Relaxed structures: Sc2InN3

Films of Sc2InN3 with (100) faces were cut to different thicknesses. Each has the bulk's composition, and bare surfaces. Indices refer to the conventional cell of the ordered crystal (P21/m). On the cubic axes of the simpler crystal in which Sc and In aren't told apart, (100) is of the type {211}. The in-plane lattice was held at the bulk's, and all atoms relaxed.

The (100) surface of Sc2InN3 (P21/m), 5.5 Å film, relaxed in PBEsol (Quantum ESPRESSO):
12
Lattice="3.2164 0 0 0 7.8419 0 0 0 17.5758" pbc="T T F"
N 2.412 2.803 6.739
In 2.412 6.562 6.699
Sc 0.804 3.87 7.416
N 0.804 7.742 7.509
Sc 2.412 1.315 8.099
N 2.412 5.179 8.422
N 0.804 2.569 9.154
Sc 0.804 6.433 9.477
N 2.412 0.006 10.067
Sc 2.412 3.878 10.16
N 0.804 4.945 10.837
In 0.804 1.186 10.877

The (100) surface of Sc2InN3 (P21/m), 11.1 Å film, relaxed in PBEsol (Quantum ESPRESSO):
24
Lattice="3.2164 0 0 0 7.8419 0 0 0 23.1028" pbc="T T F"
In 2.412 6.622 6.666
N 2.412 2.83 6.765
Sc 0.804 3.876 7.418
N 0.804 7.783 7.517
Sc 2.412 1.37 8.125
N 2.412 5.234 8.424
N 0.804 2.617 9.19
Sc 0.804 6.513 9.34
N 2.412 7.763 10.142
Sc 2.412 3.846 10.156
In 0.804 1.278 11.023
N 0.804 5.079 11.066
N 2.412 2.622 12.037
In 2.412 6.423 12.08
Sc 0.804 3.855 12.947
N 0.804 7.78 12.961
Sc 2.412 1.188 13.762
N 2.412 5.084 13.912
N 0.804 2.467 14.679
Sc 0.804 6.331 14.978
N 2.412 7.76 15.586
Sc 2.412 3.825 15.685
N 0.804 4.871 16.337
In 0.804 1.079 16.437

The (100) surface of Sc2InN3 (P21/m), 16.6 Å film, relaxed in PBEsol (Quantum ESPRESSO):
36
Lattice="3.2164 0 0 0 7.8419 0 0 0 28.6298" pbc="T T F"
In 2.412 6.635 6.671
N 2.412 2.841 6.771
Sc 0.804 3.884 7.421
N 0.804 7.795 7.52
Sc 2.412 1.385 8.131
N 2.412 5.247 8.426
N 0.804 2.622 9.196
Sc 0.804 6.517 9.335
Sc 2.412 3.852 10.16
N 2.412 7.771 10.157
In 0.804 1.287 11.038
N 0.804 5.085 11.064
N 2.412 2.615 12.049
In 2.412 6.437 12.05
Sc 0.804 3.835 12.944
N 0.804 7.785 13.003
Sc 2.412 1.217 13.823
N 2.412 5.109 13.925
N 0.804 2.545 14.705
Sc 0.804 6.437 14.807
N 2.412 7.71 15.627
Sc 2.412 3.819 15.686
In 0.804 1.217 16.58
N 0.804 5.039 16.581
N 2.412 2.569 17.566
In 2.412 6.367 17.592
Sc 0.804 3.802 18.47
N 0.804 7.725 18.473
Sc 2.412 1.137 19.295
N 2.412 5.032 19.434
N 0.804 2.407 20.204
Sc 0.804 6.269 20.499
N 2.412 7.701 21.11
Sc 2.412 3.77 21.209
N 0.804 4.813 21.859
In 0.804 1.019 21.959
